Relaxed structures from a DFT study of interstitial Ta in AlN (P63mc)

They can include metastable forms and reference structures, such as a clean host or a free molecule. Learned potentials proposed many of the starting structures, and made any amorphous part.

A periodic cell (Al78N78Ta, charge +1), relaxed in r2SCAN:
157
Lattice="10.8748 2.6908 4.9791 6.2141 5.3816 -9.9581 -1.5535 8.0724 9.9581" pbc="T T T"
Ta 6.346 5.476 -9.097
Al 7.872 6.349 -7.27
N 4.618 6.268 -5.474
N 10.851 6.27 -5.544
N 7.8 6.307 -5.406
Al 7.771 4.481 -4.96
Al 6.201 7.188 -4.971
Al 12.378 7.175 -4.96
Al 4.64 4.482 -4.917
Al 9.344 7.195 -4.9
N 6.202 7.185 -3.057
N 12.418 7.178 -3.061
N 15.505 7.165 -3.058
N 7.784 9.825 -3.096
N 10.877 9.876 -3.076
N 13.974 9.871 -3.075
N 4.658 4.494 -3.032
N 7.772 4.477 -3.044
N 9.346 7.179 -3.016
Al 3.114 3.607 -2.467
Al 6.215 3.589 -2.479
Al 4.657 6.293 -2.47
Al 7.759 6.283 -2.5
Al 13.97 6.28 -2.475
Al 6.214 8.967 -2.484
Al 9.34 8.967 -2.468
Al 12.422 8.978 -2.481
Al 10.881 6.274 -2.443
Al 15.474 9.009 -2.364
N 1.644 0.955 -0.79
N 7.89 11.6 -0.691
N 4.609 11.672 -0.654
Al 6.346 12.511 -0.711
N 3.097 3.598 -0.572
N 6.2 3.588 -0.58
N 4.654 6.296 -0.569
N 7.753 6.291 -0.593
N 13.976 6.288 -0.589
N 6.211 8.997 -0.581
N 9.325 8.978 -0.58
N 12.421 8.986 -0.586
N 10.887 11.662 -0.588
N 13.982 11.659 -0.583
N 10.876 6.283 -0.534
Al 3.113 1.804 0.023
Al 1.56 4.511 0.021
Al 4.655 4.499 0.006
Al 7.737 4.504 -0.013
Al 10.855 4.5 0.033
Al 3.105 7.186 0.021
Al 6.208 7.195 0.004
Al 9.295 7.193 -0.018
Al 12.444 7.201 -0.006
Al 4.661 9.884 0.018
Al 7.776 9.863 0.015
Al 10.871 9.873 0.014
Al 13.958 9.878 0.048
Al 12.43 12.548 0.006
Al 9.348 12.56 0.015
N 3.132 1.816 1.917
N 1.548 4.489 1.916
N 4.655 4.5 1.905
N 7.73 4.504 1.885
N 3.101 7.178 1.919
N 6.211 7.199 1.905
N 9.278 7.221 1.873
N 12.459 7.214 1.882
N 4.658 9.872 1.912
N 7.757 9.903 1.908
N 10.866 9.866 1.915
N 13.969 9.881 1.938
N 12.415 12.538 1.904
N 15.519 12.537 1.906
N 9.316 12.557 1.91
N 10.848 4.524 2.018
N 0.016 1.775 2.23
N 6.201 12.595 2.23
Al 9.226 3.554 2.417
Al 10.863 6.436 2.389
Al 3.112 3.602 2.501
Al 6.19 3.592 2.494
Al 1.554 6.278 2.51
Al 4.666 6.29 2.489
Al 7.755 6.295 2.489
Al 3.109 8.971 2.492
Al 6.218 8.988 2.504
Al 9.297 9.002 2.507
Al 12.426 8.994 2.518
Al 10.859 11.654 2.51
Al 13.967 11.66 2.52
Al 9.316 14.348 2.51
Al 12.371 14.322 2.455
Al 4.661 11.604 2.619
Al 7.758 11.684 2.551
Al 10.889 4.625 4.243
N 9.288 3.546 4.316
N 10.872 6.422 4.289
N -0.005 3.616 4.433
N 3.122 3.588 4.4
N 6.216 3.582 4.398
N 1.564 6.278 4.424
N 4.68 6.28 4.385
N 7.781 6.274 4.39
N 3.12 8.97 4.382
N 6.219 8.976 4.407
N 9.307 8.98 4.408
N 12.424 8.99 4.415
N 10.852 11.644 4.411
N 13.974 11.677 4.42
N 12.31 14.284 4.355
N 4.628 11.644 4.489
N 7.784 11.649 4.456
Al 13.796 15.148 4.879
Al 1.563 4.464 4.978
Al 4.668 4.494 4.983
Al 7.77 4.485 4.989
Al 3.137 7.184 4.957
Al 6.227 7.178 4.981
Al 9.312 7.196 4.992
Al 1.59 9.887 4.955
Al 4.663 9.852 5.023
Al 7.767 9.87 5.022
Al 10.86 9.863 5.01
Al 12.392 12.517 5.009
Al 9.317 12.553 5.027
N 3.153 7.193 6.847
N 1.615 9.907 6.833
N 6.234 7.177 6.88
N 9.336 7.171 6.889
N 4.673 9.859 6.91
N 7.776 9.862 6.927
N 10.873 9.868 6.92
N 12.41 12.55 6.912
N 9.33 12.556 6.935
N 0.019 7.142 6.984
Al 0.083 9.018 7.304
Al 1.679 6.209 7.371
Al 4.69 6.284 7.473
Al 7.778 6.28 7.477
Al 10.882 6.27 7.514
Al 3.125 8.973 7.48
Al 6.219 8.962 7.485
Al 9.328 8.959 7.496
Al 7.765 11.663 7.495
Al 10.868 11.652 7.522
N 3.101 8.966 9.376
N 6.202 8.961 9.38
N 9.323 8.97 9.409
N 7.764 11.671 9.413
N 10.868 11.654 9.463
Al 7.746 9.86 9.935
Al 9.314 7.162 9.972
Al 10.883 9.837 9.983
Al 4.648 9.871 9.958
N 7.724 9.848 11.831
N 4.64 9.873 11.856
Al 9.244 8.927 12.384

A periodic cell (Al78N78Ta, charge -1), relaxed in r2SCAN:
157
Lattice="10.8748 2.6908 4.9791 6.2141 5.3816 -9.9581 -1.5535 8.0724 9.9581" pbc="T T T"
Al 7.713 6.268 -7.556
N 7.705 6.261 -5.68
N 4.654 6.288 -5.576
N 10.872 6.307 -5.615
Al 9.206 7.262 -5.236
Al 12.532 7.271 -5.237
Al 4.681 4.504 -4.973
Al 7.774 4.5 -5.007
Al 6.208 7.178 -4.993
N 9.035 7.349 -3.389
N 12.747 7.397 -3.439
Ta 10.875 6.566 -3.18
N 4.688 4.491 -3.066
N 7.789 4.492 -3.1
N 6.2 7.172 -3.092
N 7.777 9.893 -3.087
N 10.869 9.877 -3.134
N 15.527 7.131 -3.027
N 13.947 9.906 -3.035
Al 3.137 3.602 -2.458
Al 6.239 3.603 -2.504
Al 4.665 6.294 -2.498
Al 7.802 6.292 -2.498
Al 13.847 6.275 -2.453
Al 9.35 8.947 -2.474
Al 12.388 8.935 -2.454
Al 6.236 8.966 -2.507
Al 15.499 8.957 -2.512
Al 11.333 5.462 -1.298
N 3.123 3.579 -0.569
N 6.233 3.593 -0.599
N 4.666 6.296 -0.603
N 7.771 6.28 -0.597
N 6.219 8.971 -0.602
N 9.318 8.961 -0.576
N 10.866 11.643 -0.613
N 4.654 11.665 -0.59
N 7.766 11.652 -0.597
N 13.993 11.68 -0.598
N 1.587 0.87 -0.492
N 14 6.3 -0.523
N 12.441 8.982 -0.543
Al 9.406 7.11 -0.057
Al 3.121 1.797 0.023
Al 4.67 4.507 -0.04
Al 7.781 4.501 -0.004
Al 3.117 7.19 -0.004
Al 6.23 7.181 -0.005
Al 7.773 9.849 0.001
Al 4.669 9.865 -0.006
Al 10.867 9.85 0.005
Al 13.992 9.886 -0.002
Al 6.212 12.524 0.022
Al 9.32 12.546 -0.02
Al 12.464 7.218 0.127
N 10.941 6.035 0.36
Al 10.753 4.17 0.504
N 1.532 4.493 1.843
N 4.657 4.52 1.836
N 12.431 12.533 1.85
N -0.04 1.801 1.852
N 3.1 1.804 1.913
N 7.794 4.49 1.887
N 3.106 7.187 1.895
N 6.209 7.18 1.896
N 9.262 7.219 1.934
N 4.665 9.859 1.898
N 7.757 9.876 1.895
N 10.871 9.865 1.899
N 13.996 9.893 1.897
N 6.201 12.532 1.892
N 9.32 12.558 1.88
N 15.552 12.57 1.886
N 12.517 7.247 2.026
N 10.84 4.289 2.288
Al 10.874 6.267 2.344
Al 3.097 3.637 2.398
Al 6.202 3.64 2.405
Al 12.442 14.313 2.414
Al 9.319 14.353 2.444
Al 1.56 6.267 2.46
Al 4.659 6.298 2.474
Al 7.77 6.294 2.499
Al 3.108 8.981 2.481
Al 6.218 8.97 2.488
Al 9.307 8.973 2.491
Al 12.447 9.016 2.519
Al 4.647 11.648 2.507
Al 7.755 11.658 2.465
Al 10.882 11.652 2.452
Al 14 11.671 2.472
Al 9.214 3.501 2.647
N 3.087 3.68 4.265
N 6.191 3.682 4.259
N 10.863 6.285 4.339
N 7.753 11.663 4.345
N 10.899 11.66 4.336
N 12.474 14.317 4.275
N 0.007 3.596 4.367
N 1.538 6.312 4.368
N 4.647 6.312 4.371
N 7.754 6.279 4.402
N 3.069 8.99 4.391
N 6.205 8.979 4.392
N 9.313 8.993 4.398
N 12.435 9.002 4.405
N 4.668 11.658 4.403
N 13.998 11.667 4.369
N 9.235 3.545 4.5
Al 4.644 4.504 4.929
Al 10.841 4.488 4.913
Al 9.325 7.177 4.945
Al 12.406 7.18 4.915
Al 9.325 12.519 4.887
Al 12.441 12.562 4.938
Al 1.551 4.506 4.972
Al 7.709 4.496 5.037
Al 3.097 7.192 4.968
Al 6.21 7.183 4.974
Al 1.536 9.899 5.019
Al 4.648 9.873 4.978
Al 7.76 9.883 4.983
Al 10.873 9.874 4.965
Al 13.953 15.207 5.048
N 9.35 12.37 6.737
N 12.449 12.545 6.838
N 0.008 7.179 6.867
N 3.103 7.188 6.871
N 6.202 7.186 6.874
N 9.315 7.19 6.86
N 10.888 9.842 6.869
N 1.53 9.861 6.914
N 4.651 9.874 6.878
N 7.749 9.875 6.887
Al 4.656 6.269 7.443
Al 10.864 6.276 7.431
Al 9.314 8.975 7.442
Al 10.916 11.626 7.375
Al 1.561 6.272 7.462
Al 7.767 6.297 7.462
Al 3.108 8.973 7.47
Al 6.204 8.972 7.452
Al 7.789 11.689 7.475
Al 0.051 8.91 7.607
N 3.11 8.968 9.37
N 6.195 8.951 9.352
N 9.32 8.974 9.351
N 7.777 11.63 9.409
N 10.756 11.748 9.376
Al 6.207 7.151 9.923
Al 9.333 7.178 9.946
Al 7.743 9.818 9.934
Al 4.662 9.871 9.936
Al 10.863 9.867 9.939
N 7.765 9.849 11.828
N 4.665 9.877 11.839
Al 9.322 8.971 12.45

A periodic cell (Al78N78Ta, charge +5), relaxed in r2SCAN:
157
Lattice="10.8748 2.6908 4.9791 6.2141 5.3816 -9.9581 -1.5535 8.0724 9.9581" pbc="T T T"
Al 7.78 6.283 -7.436
N 4.665 6.294 -5.549
N 7.77 6.285 -5.546
N 10.904 6.273 -5.492
Al 4.68 4.504 -4.97
Al 7.75 4.499 -4.974
Al 6.218 7.184 -4.964
Al 9.316 7.185 -4.99
Al 12.48 7.202 -4.992
N 4.662 4.488 -3.079
N 7.751 4.494 -3.064
N 6.22 7.176 -3.07
N 9.293 7.216 -3.089
N 12.489 7.218 -3.094
N 15.561 7.188 -3.051
N 7.755 9.888 -3.081
N 10.879 9.862 -3.076
N 14.009 9.883 -3.06
Al 10.891 6.459 -2.642
Al 3.132 3.604 -2.473
Al 6.193 3.581 -2.489
Al 4.67 6.278 -2.484
Al 7.761 6.292 -2.493
Al 14.017 6.301 -2.481
Al 6.238 8.944 -2.464
Al 9.317 9.01 -2.48
Al 12.452 9.016 -2.481
Al 15.551 8.981 -2.46
N 10.885 6.518 -0.652
N 1.55 0.897 -0.56
N 3.114 3.569 -0.59
N 6.205 3.567 -0.588
N 4.683 6.269 -0.591
N 7.796 6.269 -0.589
N 13.975 6.276 -0.583
N 6.23 8.972 -0.571
N 9.301 9.023 -0.581
N 12.448 9.032 -0.583
N 10.844 11.649 -0.578
N 7.744 11.684 -0.59
N 13.993 11.709 -0.57
Ta 10.888 4.628 -0.496
N 4.676 11.651 -0.515
Al 3.117 1.798 0.05
Al 1.567 4.458 -0.011
Al 4.651 4.485 0.004
Al 7.674 4.511 0.026
Al 3.135 7.166 -0.007
Al 6.214 7.18 0.009
Al 9.243 7.283 0.021
Al 12.521 7.29 0.022
Al 7.755 9.899 0.035
Al 10.87 9.88 0.026
Al 14.006 9.902 0.016
Al 12.387 12.498 0.02
Al 9.311 12.553 0.036
Al 4.679 9.832 0.06
Al 6.229 12.56 0.074
N 10.882 4.349 1.699
N 0.015 1.794 1.923
N 3.13 1.78 1.936
N 1.565 4.448 1.879
N 4.663 4.484 1.896
N 7.745 4.5 1.897
N 3.143 7.18 1.884
N 6.235 7.183 1.902
N 9.333 7.167 1.893
N 12.433 7.158 1.892
N 4.685 9.868 1.936
N 7.785 9.877 1.94
N 10.886 9.866 1.933
N 13.986 9.856 1.91
N 15.542 12.518 1.924
N 12.439 12.555 1.921
N 6.239 12.558 1.953
N 9.333 12.552 1.95
Al 1.643 6.224 2.422
Al 3.124 3.578 2.492
Al 6.187 3.592 2.505
Al 4.688 6.275 2.487
Al 7.763 6.301 2.51
Al 10.88 6.312 2.475
Al 3.15 8.958 2.492
Al 6.234 8.968 2.514
Al 9.334 8.977 2.517
Al 12.438 8.969 2.507
Al 13.979 11.625 2.513
Al 4.679 11.661 2.517
Al 10.88 11.653 2.531
Al 9.334 14.342 2.531
Al 12.415 14.33 2.497
Al 9.193 3.639 2.587
Al 7.785 11.66 2.55
Al 15.547 14.176 2.657
N 1.709 6.191 4.325
N 0.01 3.615 4.408
N 3.143 3.571 4.385
N 6.243 3.597 4.39
N 9.336 3.589 4.41
N 10.882 6.241 4.35
N 4.709 6.265 4.382
N 7.8 6.275 4.396
N 3.13 8.951 4.389
N 6.233 8.959 4.416
N 9.342 8.958 4.422
N 12.448 8.951 4.403
N 4.663 11.66 4.408
N 14.004 11.657 4.402
N 12.476 14.363 4.376
N 7.789 11.659 4.495
N 10.891 11.661 4.476
Al 1.605 4.428 4.985
Al 4.683 4.48 4.982
Al 7.77 4.502 5.017
Al 10.881 4.487 5.027
Al 3.195 7.162 4.978
Al 6.241 7.156 4.98
Al 9.341 7.161 4.992
Al 7.78 9.833 4.989
Al 10.904 9.835 4.981
Al 1.666 9.896 5.009
Al 4.682 9.867 4.974
Al 9.342 12.563 5.001
Al 12.476 12.569 4.979
Al 13.998 15.254 5.034
N -0.057 7.207 6.813
N 6.215 7.143 6.875
N 3.099 7.177 6.874
N 9.343 7.18 6.907
N 7.765 9.826 6.933
N 10.911 9.834 6.92
N 1.589 9.877 6.879
N 4.654 9.869 6.869
N 12.472 12.578 6.886
N 9.337 12.592 7.142
Al 7.688 11.615 7.349
Al 6.155 8.915 7.413
Al 9.343 8.957 7.45
Al 10.988 11.618 7.353
Al 1.589 6.267 7.488
Al 4.659 6.264 7.48
Al 7.778 6.285 7.484
Al 10.895 6.272 7.488
Al 3.135 8.959 7.49
Al 0.139 9.021 7.574
N 6.074 8.883 9.321
N 3.075 8.955 9.382
N 7.725 11.584 9.376
N 10.946 11.588 9.374
N 9.337 9.088 9.459
Al 7.564 9.709 9.756
Al 11.107 9.714 9.769
Al 9.336 7.159 10
Al 4.594 9.857 9.976
Al 9.328 10.635 11.004
N 7.842 9.891 11.789
N 4.68 9.866 11.875

A periodic cell (Al78N78Ta, atomic moments summing to 0.6 μB), relaxed in r2SCAN:
157
Lattice="10.8748 2.6908 4.9791 6.2141 5.3816 -9.9581 -1.5535 8.0724 9.9581" pbc="T T T"
Al 7.783 6.288 -7.47
N 4.769 6.237 -5.681
N 7.778 6.286 -5.57
N 10.866 6.286 -5.571
Al 4.862 4.406 -5.068
Al 6.215 7.185 -4.96
Al 9.316 7.191 -4.983
Al 12.42 7.169 -4.995
N 4.76 4.483 -3.084
N 7.794 4.493 -3.078
N 12.412 7.149 -3.099
N 15.55 7.144 -3.105
N 6.253 7.206 -3.064
N 9.315 7.196 -3.09
N 7.753 9.892 -3.088
N 10.833 9.893 -3.121
N 13.978 9.893 -2.926
Al 12.322 8.931 -2.568
Al 15.629 8.924 -2.564
Al 3.107 3.605 -2.465
Al 6.248 3.591 -2.469
Al 7.779 6.286 -2.478
Al 10.835 6.259 -2.532
Al 13.982 6.297 -2.481
Al 6.207 8.99 -2.484
Al 9.295 8.987 -2.494
Al 4.766 6.332 -2.331
Al 13.979 10.038 -0.751
N 12.311 8.927 -0.704
N 1.561 0.913 -0.607
N 3.106 3.607 -0.577
N 6.226 3.576 -0.571
N 10.758 6.21 -0.641
N 7.759 6.276 -0.579
N 13.984 6.35 -0.56
N 6.211 8.977 -0.583
N 9.301 8.975 -0.59
N 4.681 11.681 -0.597
N 7.776 11.675 -0.6
N 10.877 11.668 -0.604
N 4.752 6.239 -0.465
Al 3.096 7.189 -0.23
Al 12.23 7.093 -0.095
Al 3.109 1.805 -0.004
Al 4.679 4.467 0.04
Al 7.762 4.486 0.018
Al 10.841 4.452 0.015
Al 9.277 7.184 0.01
Al 4.67 9.889 0.016
Al 7.759 9.884 -0.005
Al 10.863 9.876 0.011
Al 6.229 12.579 -0.017
Al 9.326 12.569 -0.004
Al 6.241 7.191 0.056
Ta 13.98 8.354 0.894
N 3.098 7.19 1.83
N 0.03 1.81 1.868
N 3.113 1.801 1.895
N 1.552 4.478 1.922
N 4.662 4.469 1.935
N 7.762 4.487 1.925
N 10.851 4.481 1.911
N 6.229 7.188 1.943
N 9.288 7.182 1.913
N 12.325 7.169 1.889
N 4.677 9.864 1.9
N 7.757 9.886 1.891
N 10.827 9.898 1.907
N 6.232 12.576 1.88
N 9.329 12.574 1.895
N 12.433 12.562 1.884
N 15.522 12.568 1.891
Al 1.567 6.301 2.444
Al 4.63 6.298 2.434
Al 3.106 8.96 2.445
Al 4.704 11.643 2.445
Al 3.1 3.589 2.495
Al 6.214 3.592 2.517
Al 9.307 3.586 2.512
Al 7.757 6.275 2.521
Al 10.839 6.278 2.499
Al 6.22 8.982 2.492
Al 9.295 8.986 2.491
Al 7.78 11.672 2.481
Al 10.879 11.678 2.498
Al 12.425 14.349 2.49
Al 9.32 14.359 2.487
Al 12.312 9.023 2.639
N 13.977 9.888 2.607
Al 13.977 11.7 2.563
N 4.78 11.604 4.332
N -0.017 3.595 4.388
N 3.091 3.594 4.386
N 6.215 3.602 4.436
N 9.307 3.589 4.43
N 1.55 6.294 4.367
N 4.638 6.294 4.352
N 7.767 6.272 4.438
N 10.861 6.265 4.386
N 3.104 8.993 4.371
N 6.225 8.97 4.38
N 9.299 8.987 4.385
N 7.79 11.662 4.379
N 10.881 11.674 4.399
N 12.415 14.365 4.385
N 12.314 8.931 4.503
N 13.975 11.778 4.466
Al 4.63 4.512 4.945
Al 6.183 7.186 4.933
Al 1.54 4.504 4.967
Al 7.766 4.489 5.02
Al 10.887 4.488 4.961
Al 3.094 7.195 4.958
Al 9.34 7.201 4.955
Al 12.406 7.161 5.012
Al 4.679 9.84 4.97
Al 1.56 9.898 4.984
Al 7.759 9.873 4.982
Al 10.831 9.888 5.03
Al 6.265 12.568 4.982
Al 9.327 12.561 4.973
Al 12.416 12.585 5.019
Al 13.984 15.227 4.957
N 6.166 7.212 6.821
N 9.361 7.222 6.837
N 0 7.194 6.872
N 3.099 7.2 6.864
N 1.555 9.893 6.879
N 4.662 9.88 6.868
N 7.761 9.866 6.883
N 10.859 9.901 6.915
N 9.314 12.548 6.868
N 12.413 12.585 6.916
Al 7.763 6.44 7.331
Al 1.552 6.3 7.458
Al 4.643 6.295 7.452
Al 10.876 6.287 7.47
Al 0.001 8.988 7.456
Al 3.107 8.992 7.465
Al 6.198 8.988 7.469
Al 9.326 8.998 7.486
Al 7.77 11.656 7.477
Al 10.87 11.684 7.492
N 7.764 6.469 9.206
N 3.108 8.981 9.366
N 6.2 8.986 9.368
N 9.326 8.999 9.379
N 7.749 11.645 9.375
N 10.873 11.692 9.388
Al 6.205 7.197 9.949
Al 9.319 7.204 9.956
Al 4.658 9.87 9.971
Al 7.757 9.864 9.968
Al 10.884 9.885 9.952
N 4.661 9.875 11.874
N 7.761 9.872 11.872
Al 9.327 8.98 12.441

A periodic cell (Al78N78Ta, charge +2, atomic moments summing to 2.1 μB), relaxed in r2SCAN:
157
Lattice="10.8748 2.6908 4.9791 6.2141 5.3816 -9.9581 -1.5535 8.0724 9.9581" pbc="T T T"
Ta 6.406 5.497 -9.181
Al 7.862 6.345 -7.216
N 4.63 6.272 -5.476
N 10.851 6.269 -5.548
N 7.802 6.309 -5.376
Al 12.375 7.178 -4.968
Al 4.652 4.489 -4.909
Al 7.779 4.48 -4.94
Al 6.204 7.194 -4.949
Al 9.354 7.199 -4.893
N 12.439 7.185 -3.069
N 15.564 7.198 -3.113
N 7.79 9.813 -3.111
N 10.884 9.88 -3.085
N 13.991 9.871 -3.076
N 4.666 4.5 -3.031
N 7.779 4.478 -3.034
N 6.205 7.188 -3.048
N 9.36 7.18 -3.012
Al 3.123 3.617 -2.467
Al 6.22 3.591 -2.474
Al 4.66 6.297 -2.464
Al 7.768 6.286 -2.5
Al 13.992 6.295 -2.492
Al 6.219 8.968 -2.484
Al 9.351 8.968 -2.472
Al 12.428 8.987 -2.488
Al 10.897 6.28 -2.445
Al 15.486 9.02 -2.353
Al 6.34 12.492 -0.87
N 1.619 0.945 -0.783
N 7.884 11.604 -0.711
N 4.613 11.691 -0.662
N 3.094 3.593 -0.574
N 6.199 3.589 -0.58
N 4.654 6.299 -0.568
N 7.755 6.297 -0.598
N 13.998 6.3 -0.607
N 6.213 9.006 -0.587
N 9.328 8.986 -0.587
N 12.429 8.993 -0.594
N 10.885 11.666 -0.595
N 13.986 11.66 -0.591
N 10.887 6.292 -0.532
Al 3.112 1.806 0.027
Al 1.56 4.512 0.014
Al 4.654 4.501 0.003
Al 7.734 4.51 -0.021
Al 10.855 4.513 0.025
Al 3.106 7.191 0.019
Al 6.21 7.199 -0.001
Al 9.295 7.203 -0.028
Al 12.46 7.21 -0.018
Al 4.667 9.885 0.021
Al 7.779 9.869 0.009
Al 10.875 9.877 0.007
Al 13.962 9.883 0.045
Al 12.43 12.547 -0.003
Al 9.342 12.56 0.006
N 3.109 1.804 1.922
N 1.548 4.486 1.91
N 4.652 4.498 1.9
N 7.728 4.508 1.881
N 3.103 7.183 1.917
N 6.211 7.204 1.9
N 9.274 7.235 1.862
N 12.474 7.223 1.87
N 4.664 9.887 1.912
N 7.755 9.912 1.901
N 10.869 9.868 1.909
N 13.975 9.883 1.932
N 12.415 12.534 1.896
N 15.524 12.533 1.896
N 9.31 12.562 1.902
N 10.848 4.536 2.036
N 0.031 1.752 2.178
N 6.189 12.619 2.191
Al 9.211 3.545 2.387
Al 10.867 6.481 2.366
Al 12.355 14.313 2.438
Al 3.113 3.599 2.496
Al 6.187 3.595 2.487
Al 1.559 6.278 2.506
Al 4.668 6.29 2.48
Al 7.755 6.302 2.48
Al 3.116 8.974 2.488
Al 6.223 8.989 2.5
Al 9.296 9.016 2.501
Al 12.431 9.003 2.516
Al 7.753 11.691 2.531
Al 10.854 11.654 2.504
Al 13.968 11.658 2.514
Al 9.311 14.35 2.506
Al 4.675 11.609 2.634
Al 10.87 4.639 4.108
N 9.313 3.544 4.312
N 10.874 6.423 4.272
N 12.302 14.28 4.34
N 0 3.606 4.412
N 3.13 3.585 4.394
N 6.229 3.583 4.391
N 1.569 6.278 4.427
N 4.688 6.281 4.375
N 7.79 6.274 4.381
N 3.128 8.977 4.377
N 6.224 8.98 4.402
N 9.309 8.985 4.404
N 12.426 8.994 4.413
N 10.851 11.645 4.407
N 7.779 11.656 4.442
N 13.979 11.688 4.416
N 4.637 11.651 4.491
Al 13.782 15.141 4.842
Al 3.149 7.188 4.944
Al 1.604 9.898 4.947
Al 1.568 4.457 4.963
Al 4.674 4.497 4.974
Al 7.775 4.493 4.989
Al 6.234 7.18 4.973
Al 9.315 7.2 4.985
Al 4.672 9.853 5.023
Al 7.771 9.876 5.018
Al 10.862 9.866 5.008
Al 12.39 12.513 5.002
Al 9.317 12.553 5.024
N 3.166 7.2 6.834
N 1.621 9.916 6.83
N 6.24 7.181 6.872
N 9.341 7.173 6.882
N 4.678 9.865 6.908
N 7.782 9.867 6.927
N 10.879 9.875 6.924
N 9.338 12.56 6.937
N 12.424 12.566 6.907
N 0.025 7.139 7.009
Al 1.72 6.188 7.345
Al 0.091 9.029 7.266
Al 4.7 6.288 7.466
Al 7.781 6.287 7.47
Al 10.883 6.261 7.488
Al 3.135 8.977 7.474
Al 6.223 8.965 7.48
Al 9.332 8.962 7.491
Al 7.774 11.666 7.5
Al 10.878 11.66 7.52
N 3.09 8.966 9.369
N 6.198 8.962 9.376
N 9.329 8.972 9.414
N 7.768 11.675 9.423
N 10.873 11.661 9.481
Al 4.642 9.871 9.95
Al 7.743 9.858 9.922
Al 9.321 7.157 9.958
Al 10.891 9.837 9.974
N 7.711 9.843 11.824
N 4.632 9.875 11.848
Al 9.222 8.916 12.352

A periodic cell (Al78N78Ta, charge +4, atomic moments summing to 0.7 μB), relaxed in r2SCAN:
157
Lattice="10.8748 2.6908 4.9791 6.2141 5.3816 -9.9581 -1.5535 8.0724 9.9581" pbc="T T T"
Al 7.766 6.268 -7.449
N 7.762 6.266 -5.552
N 4.667 6.268 -5.548
N 10.875 6.287 -5.532
Al 4.654 4.485 -4.955
Al 6.215 7.161 -4.952
Al 7.763 4.486 -4.949
Al 9.301 7.142 -4.944
Al 12.441 7.152 -4.941
N 9.302 7.143 -3.051
N 12.437 7.161 -3.057
N 15.538 7.173 -3.053
N 10.869 9.703 -3.086
N 7.761 9.856 -3.062
N 13.989 9.864 -3.064
N 4.657 4.472 -3.048
N 7.758 4.462 -3.046
N 6.208 7.161 -3.05
Al 3.073 3.641 -2.47
Al 6.204 3.604 -2.454
Al 7.749 6.264 -2.453
Al 10.88 6.282 -2.463
Al 13.987 6.281 -2.47
Al 6.199 8.944 -2.453
Al 12.485 8.915 -2.45
Al 15.556 8.957 -2.466
Al 4.661 6.274 -2.446
Al 9.264 8.904 -2.447
N 1.566 0.881 -0.592
N 3.128 3.576 -0.568
N 6.206 3.63 -0.555
N 10.87 6.286 -0.569
N 13.967 6.311 -0.577
N 9.321 8.994 -0.57
N 12.428 8.998 -0.573
N 7.718 11.638 -0.582
N 14.022 11.635 -0.579
N 4.641 11.65 -0.575
N 10.871 11.751 -0.631
N 4.657 6.284 -0.533
N 7.763 6.293 -0.55
N 6.204 8.957 -0.547
Al 3.077 1.797 0.01
Al 1.556 4.478 0.009
Al 4.644 4.513 0.05
Al 7.783 4.513 0.025
Al 10.856 4.491 0.012
Al 9.328 7.184 0.019
Al 12.414 7.192 0.024
Al 7.746 9.843 0.032
Al 14.008 9.837 0.038
Al 4.657 9.868 0.038
Al 10.877 9.866 0.003
Al 6.167 12.553 0.026
Al 3.107 7.174 0.058
Al 6.209 7.173 0.051
Al 9.168 12.468 0.143
Al 12.577 12.463 0.152
N 0.009 1.784 1.908
N 3.124 1.772 1.892
N 1.568 4.469 1.905
N 7.765 4.479 1.914
N 10.838 4.489 1.906
N 9.328 7.191 1.906
N 12.41 7.21 1.919
N 4.664 9.872 1.942
N 7.774 9.878 1.926
N 10.88 9.9 1.892
N 13.989 9.865 1.931
N 15.531 12.544 1.929
N 6.21 12.552 1.918
N 4.666 4.487 1.977
N 3.119 7.169 2
N 6.212 7.173 1.995
N 12.442 12.545 1.971
N 9.315 12.556 1.959
Al 3.095 3.564 2.495
Al 6.237 3.603 2.542
Al 9.311 3.578 2.506
Al 1.535 6.252 2.485
Al 4.664 6.273 2.531
Al 7.807 6.269 2.484
Al 10.873 6.284 2.496
Al 3.102 8.995 2.5
Al 6.222 8.997 2.5
Al 9.337 8.976 2.491
Al 12.427 8.99 2.518
Al 4.656 11.668 2.521
Al 7.743 11.662 2.541
Al 14.008 11.634 2.57
Al 10.874 11.654 2.553
Al 12.434 14.344 2.557
Al 9.308 14.352 2.553
N 0.002 3.568 4.403
N 3.082 3.553 4.393
N 6.246 3.569 4.416
N 9.334 3.569 4.401
N 1.493 6.246 4.381
N 7.828 6.254 4.378
N 10.897 6.264 4.391
N 3.079 9.009 4.424
N 6.239 9.008 4.422
N 9.349 8.967 4.385
N 12.442 8.97 4.423
N 4.658 11.656 4.43
N 7.772 11.686 4.414
N 10.875 11.664 4.427
N 12.431 14.339 4.428
N 13.983 11.651 4.456
N 4.66 6.277 4.648
Al 2.969 7.22 4.847
Al 4.656 4.334 4.927
Al 6.35 7.219 4.851
Al 1.48 9.915 4.942
Al 7.837 9.907 4.947
Al 1.536 4.457 4.991
Al 7.801 4.47 4.997
Al 10.88 4.479 4.99
Al 9.371 7.176 4.979
Al 4.658 9.877 4.961
Al 10.89 9.868 5.001
Al 9.328 12.569 5.015
Al 12.428 12.552 5.025
Al 13.98 15.241 5.014
N 2.929 7.238 6.804
N 6.383 7.239 6.807
N 1.433 9.941 6.848
N 7.88 9.934 6.847
Ta 4.656 6.285 6.929
N -0.056 7.175 6.882
N 9.365 7.178 6.881
N 4.656 9.787 6.934
N 10.895 9.87 6.89
N 9.334 12.576 6.902
N 12.428 12.559 6.917
Al 2.927 9.078 7.282
Al 6.385 9.078 7.284
Al 1.434 6.244 7.489
Al 7.88 6.246 7.493
Al 10.902 6.26 7.482
Al -0.067 8.969 7.471
Al 9.374 8.963 7.474
Al 7.795 11.706 7.483
Al 10.871 11.66 7.478
Al 4.657 8.107 8.668
N 3.164 8.924 9.328
N 6.147 8.924 9.332
N 9.287 8.947 9.37
N 7.746 11.646 9.375
N 10.845 11.65 9.374
Al 9.354 7.161 9.991
Al 7.781 9.875 9.971
Al 10.829 9.864 9.963
Al 4.657 10.039 10.121
N 4.658 9.868 11.93
N 7.732 9.85 11.851
Al 9.283 8.955 12.469
